Orthorhombic TiNb3Mo4 from first principles

The starting structure is a calculated one from the Alexandria database (agm005981012).

Method
Our DFT code relaxed the cell in r2SCAN, with our DFT code's soft PAW datasets, plane waves to 500 eV, Gaussian smearing of 0.1 eV. A copy was also relaxed with PBEsol (our DFT code), the machine-learned potential PET-OMat-S and the hybrid HSE06 (our DFT code).

Computing times, on virtual CPUs of a shared AMD EPYC server
Method | k-points | One run
r2SCAN (our DFT code) | 11×8×4 | 60 s on 1 CPU
r2SCAN (VASP) | 11×8×4 | not given
PBEsol (our DFT code) | 11×8×4 | 46 s on 1 CPU
r2SCAN+SOC (our DFT code) | 11×8×4 | 92 s on 2 CPUs
HSE06 (our DFT code) | 10×8×4 | 64 s on 6 CPUs
PET-OMat-S | n/a | under 1 s on 1 CPU
PBEsol+DMFT (w2dynamics) | 12×8×4 | not given
One run is the wall time to compute the 8-atom cell from scratch, at fixed geometry with those k-points, plus any analysis of its bands, orbitals and charges, which differs between methods. DMFT's k-points and times are for primitive cells, which can have fewer atoms, and one run covers its bands and all the iterations of its loop.

HSE06 tends to make a metal's bands too wide and its moments too large, so a GGA is often nearer to measurement. The density of states is a broadened average over interpolated bands, and can be 20% or more from the value at the Fermi level itself.

Properties
Property | Method and value
Formation energy (eV/atom) | r2SCAN gives −0.105, PBEsol gives −0.109, PET-OMat-S gives −0.080, HSE06 gives −0.091
Bulk modulus (GPa) | PBEsol gives 220, PET-OMat-S gives 197
Density of states within 0.4 eV of E_F (states/eV per atom) | r2SCAN gives 0.94, PBEsol gives 0.94, HSE06 gives 0.80
Shear modulus (GPa) | PBEsol gives 63, PET-OMat-S gives 36

Stability
At 0 K, PBEsol finds no imaginary vibration at the zone centre.

Structure
The crystal is orthorhombic, Pmmm (No. 47), with a = 3.210 Å, b = 4.541 Å, c = 9.028 Å. Its sites are Ti 1a (0, 0, 0); Nb 1c (0, 0, 1/2), 2r (0, 1/2, 0.245); Mo 1f (1/2, 1/2, 0), 1h (1/2, 1/2, 1/2), 2s (1/2, 0, 0.250).